Relaxed structures: BaCd2S3

In BaCd2S3 at 2 GPa, every S atom was replaced by O or Se. Each began in the structure of BaCd2S3, and the atoms and the lattice relaxed at 2 GPa within its symmetry.

BaCd2S3 (Cmmm), at 2 GPa, relaxed in PBEsol (GPAW):
{"group": "Cmmm", "cell": {"a": 5.144, "b": 15.014, "c": 3.982}, "sites": [["Ba", "2d", 0, 0, 0.5], ["Cd", "4i", 0, 0.3321, 0], ["S", "2b", 0, 0.5, 0], ["S", "4i", 0, 0.1668, 0]]}

BaCd2O3 (Cmmm), at 2 GPa, relaxed in PBEsol (GPAW):
{"group": "Cmmm", "cell": {"a": 4.482, "b": 12.776, "c": 3.565}, "sites": [["Ba", "2d", 0, 0, 0.5], ["Cd", "4i", 0, 0.3321, 0], ["O", "2b", 0, 0.5, 0], ["O", "4i", 0, 0.1644, 0]]}

BaCd2Se3 (Cmmm), at 2 GPa, relaxed in PBEsol (GPAW):
{"group": "Cmmm", "cell": {"a": 5.35, "b": 15.668, "c": 4.097}, "sites": [["Ba", "2d", 0, 0, 0.5], ["Cd", "4i", 0, 0.3315, 0], ["Se", "2b", 0, 0.5, 0], ["Se", "4i", 0, 0.1659, 0]]}
